Cd4HgZnSe6 (P3m1)

The starting structure is that of CdSe (P6_3mc), with 1/6 of the Cd replaced by Hg and 1/6 of the Cd replaced by Zn in one ordered arrangement.

Method
PBEsol: plane-wave DFT (GPAW), gave the structure
HSE06: hybrid DFT (VASP), at the PBEsol geometry
PET-OMAD-S: machine-learned potential, relaxed for itself

Computing times, on virtual CPUs of a shared Intel Xeon server
Method | k-points | One run
PBEsol (GPAW) | 6×6×1 | 2.4 min on 2 CPUs
r2SCAN (GPAW) | 6×6×1 | 9.5 min on 8 CPUs
B3LYP (VASP) | 4×4×1 | not given
HSE06 (VASP) | 4×4×1 | not given
PET-OMAD-S | n/a | under 1 s on 1 CPU
One run is the wall time to compute the 12-atom cell from scratch, at fixed geometry with those k-points, plus any analysis of its bands, orbitals and charges, which differs between methods.

Spin-orbit coupling is left out of the properties listed below, though the crystal holds Hg.

Structure
The crystal is trigonal (P3m1). Its primitive cell in POSCAR format:
Cd4HgZnSe6
1.0
4.2459 0 0
-2.1229 3.677 0
0 0 20.9325
Zn Se Cd Hg
1 6 4 1
Direct
0 0 0.4988
0 0 0.2965
0.6667 0.3333 0.1272
0 0 0.6157
0.6667 0.3333 0.4665
0 0 0.958
0.6667 0.3333 0.7847
0 0 0.1711
0.6667 0.3333 0.3407
0.6667 0.3333 0.6592
0.6667 0.3333 0.0017
0 0 0.8316

Zn has 4 Se at 2.45 to 2.54 Å; Cd has 4 Se at 2.62 to 2.63 Å; Hg has 4 Se at 2.64 to 2.65 Å.

Properties
Property | PBEsol | HSE06 | PET-OMAD-S
Band gap (eV) | 0.14 | 1.14 | n/a
Formation energy (eV/atom) | −0.507 | n/a | −0.506
Volume per atom (Å³) | 27.23 | n/a | 27.29
Bulk modulus (GPa) | 54 | n/a | 52
Shear modulus (GPa) | 16 | n/a | 15
Debye temperature from elasticity (K) | 180 | n/a | 177

The PBEsol gap is so narrow that the bands may be crossed or inverted. The force field Stillinger-Weber disagrees on the Debye temperature from elasticity, giving 238 K.

Stability
At 0 K, PBEsol finds no imaginary vibration at the zone centre.